Relaxed structures: YTaO4

Superlattices of YTaO4 and YNbO4 were built with (001) interfaces. Each has n planes of Ta and then n of Nb, and n was varied. Indices refer to the conventional cell of the ordered crystal (P2/c). Each stands free: its atoms and lattice relaxed, so the two kinds of layer share one in-plane lattice. The two pure crystals are given unstrained, in the same structure.

Y2TaNbO8 (P2), 1 + 1 superlattice, relaxed in PBEsol (VASP):
{"group": "P2", "cell": {"a": 5.099, "b": 5.406, "c": 5.283, "beta": 96.48}, "sites": [["Nb", "1b", 0, 0.7002, 0.5], ["O", "2e", 0.2325, 0.5589, 0.2622], ["O", "2e", 0.2372, 0.4402, 0.7635], ["O", "2e", 0.2489, 0.0779, 0.1527], ["O", "2e", 0.2498, 0.92, 0.6509], ["Ta", "1a", 0, 0.3045, 0], ["Y", "1c", 0.5, 0.7633, 0], ["Y", "1d", 0.5, 0.2381, 0.5]]}
